Relaxed structures: ScB2

Films of ScB2 with (11-20) faces were cut to different thicknesses. Each has the bulk's composition, and bare surfaces. The in-plane lattice was held at the bulk's, and all atoms relaxed.

The (11-20) surface of ScB2 (P6/mmm), 6.3 Å film, relaxed in PBEsol (VASP):
12
Lattice="3.4875 0 0 0 5.4193 0 0 0 17.6881" pbc="T T F"
Sc 0 2.71 6.394
B 1.744 0.814 6.651
B 1.744 4.605 6.651
B 1.744 1.825 8.035
B 1.744 3.595 8.035
Sc 0 0 8.111
Sc 0 2.71 9.578
B 1.744 0.885 9.653
B 1.744 4.534 9.653
B 1.744 1.896 11.037
B 1.744 3.524 11.037
Sc 0 0 11.294

The (11-20) surface of ScB2 (P6/mmm), 7.8 Å film, relaxed in PBEsol (VASP):
15
Lattice="3.4875 0 0 0 5.4193 0 0 0 19.2508" pbc="T T F"
Sc 0 2.71 6.423
B 1.744 0.812 6.655
B 1.744 4.607 6.655
B 1.744 1.83 8.041
B 1.744 3.589 8.041
Sc 0 0 8.105
B 1.744 0.907 9.625
Sc 0 2.71 9.625
B 1.744 4.512 9.625
Sc 0 0 11.146
B 1.744 1.83 11.21
B 1.744 3.589 11.21
B 1.744 0.812 12.596
B 1.744 4.607 12.596
Sc 0 2.71 12.827

The (11-20) surface of ScB2 (P6/mmm), 9.4 Å film, relaxed in PBEsol (VASP):
18
Lattice="3.4875 0 0 0 5.4193 0 0 0 20.8135" pbc="T T F"
Sc 0 2.71 6.401
B 1.744 0.816 6.655
B 1.744 4.603 6.655
B 1.744 1.831 8.048
B 1.744 3.588 8.048
Sc 0 0 8.09
B 1.744 0.898 9.63
Sc 0 2.71 9.617
B 1.744 4.521 9.63
Sc 0 0 11.196
B 1.744 1.811 11.183
B 1.744 3.608 11.183
Sc 0 2.71 12.724
B 1.744 0.879 12.765
B 1.744 4.541 12.765
B 1.744 1.894 14.158
B 1.744 3.526 14.158
Sc 0 0 14.413

The (11-20) surface of ScB2 (P6/mmm), 10.9 Å film, relaxed in PBEsol (VASP):
21
Lattice="3.4875 0 0 0 5.4193 0 0 0 22.3762" pbc="T T F"
Sc 0 2.71 6.419
B 1.744 0.813 6.659
B 1.744 4.607 6.659
B 1.744 1.83 8.049
B 1.744 3.589 8.049
Sc 0 0 8.093
B 1.744 0.901 9.638
Sc 0 2.71 9.612
B 1.744 4.518 9.638
Sc 0 0 11.188
B 1.744 1.816 11.188
B 1.744 3.604 11.188
B 1.744 0.901 12.738
B 1.744 4.518 12.738
Sc 0 2.71 12.764
Sc 0 0 14.283
B 1.744 1.83 14.327
B 1.744 3.589 14.327
B 1.744 0.813 15.717
B 1.744 4.607 15.717
Sc 0 2.71 15.957
